Relaxed structures: K2GaF5

In K2GaF5, every K atom was replaced by Li, Na, Rb or Cs. Each began in the structure of K2GaF5, and the atoms and the lattice relaxed within its symmetry.

K2GaF5 (P4/mmm), relaxed in PBEsol+D3(BJ) (GPAW):
{"group": "P4/mmm", "cell": {"a": 5.806, "c": 3.881}, "sites": [["F", "1c", 0.5, 0.5, 0], ["F", "4k", 0.2689, 0.2689, 0.5], ["Ga", "1d", 0.5, 0.5, 0.5], ["K", "2f", 0, 0.5, 0]]}

K2GaF5 (P4/mmm), relaxed in r2SCAN+SOC (our DFT code):
{"group": "P4/mmm", "cell": {"a": 5.913, "c": 3.852}, "sites": [["F", "1c", 0.5, 0.5, 0], ["F", "4k", 0.2769, 0.2769, 0.5], ["Ga", "1d", 0.5, 0.5, 0.5], ["K", "2f", 0, 0.5, 0]]}

K2GaF5 (P4/mmm), relaxed in HISS (our DFT code):
{"group": "P4/mmm", "cell": {"a": 5.994, "c": 3.846}, "sites": [["F", "1c", 0.5, 0.5, 0], ["F", "4k", 0.2808, 0.2808, 0.5], ["Ga", "1d", 0.5, 0.5, 0.5], ["K", "2f", 0, 0.5, 0]]}

Li2GaF5 (P4/mmm), unstable to distortion according to a learned potential, relaxed in PBEsol (our DFT code):
{"group": "P4/mmm", "cell": {"a": 5.41, "c": 3.716}, "sites": [["F", "1c", 0.5, 0.5, 0], ["F", "4k", 0.2564, 0.2564, 0.5], ["Ga", "1d", 0.5, 0.5, 0.5], ["Li", "2f", 0, 0.5, 0]]}

Li2GaF5 (P4/mmm), unstable to distortion according to a learned potential, relaxed in PBEsol+D3(BJ) (GPAW):
{"group": "P4/mmm", "cell": {"a": 5.363, "c": 3.754}, "sites": [["F", "1c", 0.5, 0.5, 0], ["F", "4k", 0.2512, 0.2512, 0.5], ["Ga", "1d", 0.5, 0.5, 0.5], ["Li", "2f", 0, 0.5, 0]]}

Li2GaF5 (P4/mmm), unstable to distortion according to a learned potential, relaxed in r2SCAN+SOC (our DFT code):
{"group": "P4/mmm", "cell": {"a": 5.404, "c": 3.696}, "sites": [["F", "1c", 0.5, 0.5, 0], ["F", "4k", 0.2571, 0.2571, 0.5], ["Ga", "1d", 0.5, 0.5, 0.5], ["Li", "2f", 0, 0.5, 0]]}

Li2GaF5 (P4/mmm), unstable to distortion according to a learned potential, relaxed in HSE06 (our DFT code):
{"group": "P4/mmm", "cell": {"a": 5.453, "c": 3.706}, "sites": [["F", "1c", 0.5, 0.5, 0], ["F", "4k", 0.2592, 0.2592, 0.5], ["Ga", "1d", 0.5, 0.5, 0.5], ["Li", "2f", 0, 0.5, 0]]}

Li2GaF5 (P4/mmm), unstable to distortion according to a learned potential, relaxed in HISS (our DFT code):
{"group": "P4/mmm", "cell": {"a": 5.441, "c": 3.688}, "sites": [["F", "1c", 0.5, 0.5, 0], ["F", "4k", 0.2598, 0.2598, 0.5], ["Ga", "1d", 0.5, 0.5, 0.5], ["Li", "2f", 0, 0.5, 0]]}

Na2GaF5 (P4/mmm), unstable to distortion according to a learned potential, relaxed in PBEsol (our DFT code):
{"group": "P4/mmm", "cell": {"a": 5.572, "c": 3.771}, "sites": [["F", "1c", 0.5, 0.5, 0], ["F", "4k", 0.263, 0.263, 0.5], ["Ga", "1d", 0.5, 0.5, 0.5], ["Na", "2f", 0, 0.5, 0]]}

Na2GaF5 (P4/mmm), unstable to distortion according to a learned potential, relaxed in PBEsol+D3(BJ) (GPAW):
{"group": "P4/mmm", "cell": {"a": 5.489, "c": 3.796}, "sites": [["F", "1c", 0.5, 0.5, 0], ["F", "4k", 0.2564, 0.2564, 0.5], ["Ga", "1d", 0.5, 0.5, 0.5], ["Na", "2f", 0, 0.5, 0]]}

Na2GaF5 (P4/mmm), unstable to distortion according to a learned potential, relaxed in r2SCAN+SOC (our DFT code):
{"group": "P4/mmm", "cell": {"a": 5.528, "c": 3.741}, "sites": [["F", "1c", 0.5, 0.5, 0], ["F", "4k", 0.2621, 0.2621, 0.5], ["Ga", "1d", 0.5, 0.5, 0.5], ["Na", "2f", 0, 0.5, 0]]}

Na2GaF5 (P4/mmm), unstable to distortion according to a learned potential, relaxed in HSE06 (our DFT code):
{"group": "P4/mmm", "cell": {"a": 5.613, "c": 3.76}, "sites": [["F", "1c", 0.5, 0.5, 0], ["F", "4k", 0.2655, 0.2655, 0.5], ["Ga", "1d", 0.5, 0.5, 0.5], ["Na", "2f", 0, 0.5, 0]]}

Na2GaF5 (P4/mmm), unstable to distortion according to a learned potential, relaxed in HISS (our DFT code):
{"group": "P4/mmm", "cell": {"a": 5.599, "c": 3.741}, "sites": [["F", "1c", 0.5, 0.5, 0], ["F", "4k", 0.2661, 0.2661, 0.5], ["Ga", "1d", 0.5, 0.5, 0.5], ["Na", "2f", 0, 0.5, 0]]}

Rb2GaF5 (P4/mmm), relaxed in PBEsol (our DFT code):
{"group": "P4/mmm", "cell": {"a": 6.173, "c": 3.927}, "sites": [["F", "1c", 0.5, 0.5, 0], ["F", "4k", 0.2851, 0.2851, 0.5], ["Ga", "1d", 0.5, 0.5, 0.5], ["Rb", "2f", 0, 0.5, 0]]}

Rb2GaF5 (P4/mmm), relaxed in PBEsol+D3(BJ) (GPAW):
{"group": "P4/mmm", "cell": {"a": 6.053, "c": 3.931}, "sites": [["F", "1c", 0.5, 0.5, 0], ["F", "4k", 0.2779, 0.2779, 0.5], ["Ga", "1d", 0.5, 0.5, 0.5], ["Rb", "2f", 0, 0.5, 0]]}

Rb2GaF5 (P4/mmm), relaxed in r2SCAN+SOC (our DFT code):
{"group": "P4/mmm", "cell": {"a": 6.188, "c": 3.912}, "sites": [["F", "1c", 0.5, 0.5, 0], ["F", "4k", 0.2865, 0.2865, 0.5], ["Ga", "1d", 0.5, 0.5, 0.5], ["Rb", "2f", 0, 0.5, 0]]}

Rb2GaF5 (P4/mmm), relaxed in HSE06 (our DFT code):
{"group": "P4/mmm", "cell": {"a": 6.283, "c": 3.932}, "sites": [["F", "1c", 0.5, 0.5, 0], ["F", "4k", 0.2895, 0.2895, 0.5], ["Ga", "1d", 0.5, 0.5, 0.5], ["Rb", "2f", 0, 0.5, 0]]}

Rb2GaF5 (P4/mmm), relaxed in HISS (our DFT code):
{"group": "P4/mmm", "cell": {"a": 6.248, "c": 3.902}, "sites": [["F", "1c", 0.5, 0.5, 0], ["F", "4k", 0.2894, 0.2894, 0.5], ["Ga", "1d", 0.5, 0.5, 0.5], ["Rb", "2f", 0, 0.5, 0]]}

Cs2GaF5 (P4/mmm), relaxed in PBEsol (our DFT code):
{"group": "P4/mmm", "cell": {"a": 6.513, "c": 3.998}, "sites": [["Cs", "2f", 0, 0.5, 0], ["F", "1c", 0.5, 0.5, 0], ["F", "4k", 0.2961, 0.2961, 0.5], ["Ga", "1d", 0.5, 0.5, 0.5]]}

Cs2GaF5 (P4/mmm), relaxed in PBEsol+D3(BJ) (GPAW):
{"group": "P4/mmm", "cell": {"a": 6.409, "c": 3.992}, "sites": [["Cs", "2f", 0, 0.5, 0], ["F", "1c", 0.5, 0.5, 0], ["F", "4k", 0.2899, 0.2899, 0.5], ["Ga", "1d", 0.5, 0.5, 0.5]]}

Cs2GaF5 (P4/mmm), relaxed in r2SCAN+SOC (our DFT code):
{"group": "P4/mmm", "cell": {"a": 6.573, "c": 3.99}, "sites": [["Cs", "2f", 0, 0.5, 0], ["F", "1c", 0.5, 0.5, 0], ["F", "4k", 0.2989, 0.2989, 0.5], ["Ga", "1d", 0.5, 0.5, 0.5]]}

Cs2GaF5 (P4/mmm), relaxed in HSE06 (our DFT code):
{"group": "P4/mmm", "cell": {"a": 6.647, "c": 4.011}, "sites": [["Cs", "2f", 0, 0.5, 0], ["F", "1c", 0.5, 0.5, 0], ["F", "4k", 0.3009, 0.3009, 0.5], ["Ga", "1d", 0.5, 0.5, 0.5]]}

Cs2GaF5 (P4/mmm), relaxed in HISS (our DFT code):
{"group": "P4/mmm", "cell": {"a": 6.609, "c": 3.976}, "sites": [["Cs", "2f", 0, 0.5, 0], ["F", "1c", 0.5, 0.5, 0], ["F", "4k", 0.3008, 0.3008, 0.5], ["Ga", "1d", 0.5, 0.5, 0.5]]}

Rb2GaF5 (P4/mmm), held on the lattice of K2GaF5, relaxed in r2SCAN (our DFT code):
{"group": "P4/mmm", "cell": {"a": 5.914, "c": 3.852}, "sites": [["F", "1c", 0.5, 0.5, 0], ["F", "4k", 0.2773, 0.2773, 0.5], ["Ga", "1d", 0.5, 0.5, 0.5], ["Rb", "2f", 0, 0.5, 0]]}

Rb2GaF5 (P4/mmm), held on the lattice of K2GaF5, relaxed in PBEsol (our DFT code):
{"group": "P4/mmm", "cell": {"a": 5.931, "c": 3.872}, "sites": [["F", "1c", 0.5, 0.5, 0], ["F", "4k", 0.277, 0.277, 0.5], ["Ga", "1d", 0.5, 0.5, 0.5], ["Rb", "2f", 0, 0.5, 0]]}

Rb2GaF5 (P4/mmm), held on the lattice of K2GaF5, relaxed in PBEsol+D3(BJ) (GPAW):
{"group": "P4/mmm", "cell": {"a": 5.805, "c": 3.881}, "sites": [["F", "1c", 0.5, 0.5, 0], ["F", "4k", 0.2692, 0.2692, 0.5], ["Ga", "1d", 0.5, 0.5, 0.5], ["Rb", "2f", 0, 0.5, 0]]}

Rb2GaF5 (P4/mmm), held on the lattice of K2GaF5, relaxed in r2SCAN+SOC (our DFT code):
{"group": "P4/mmm", "cell": {"a": 5.913, "c": 3.852}, "sites": [["F", "1c", 0.5, 0.5, 0], ["F", "4k", 0.2773, 0.2773, 0.5], ["Ga", "1d", 0.5, 0.5, 0.5], ["Rb", "2f", 0, 0.5, 0]]}

Rb2GaF5 (P4/mmm), held on the lattice of K2GaF5, relaxed in HSE06 (our DFT code):
{"group": "P4/mmm", "cell": {"a": 6.021, "c": 3.872}, "sites": [["F", "1c", 0.5, 0.5, 0], ["F", "4k", 0.2811, 0.2811, 0.5], ["Ga", "1d", 0.5, 0.5, 0.5], ["Rb", "2f", 0, 0.5, 0]]}

Rb2GaF5 (P4/mmm), held on the lattice of K2GaF5, relaxed in HISS (our DFT code):
{"group": "P4/mmm", "cell": {"a": 5.995, "c": 3.846}, "sites": [["F", "1c", 0.5, 0.5, 0], ["F", "4k", 0.2812, 0.2812, 0.5], ["Ga", "1d", 0.5, 0.5, 0.5], ["Rb", "2f", 0, 0.5, 0]]}
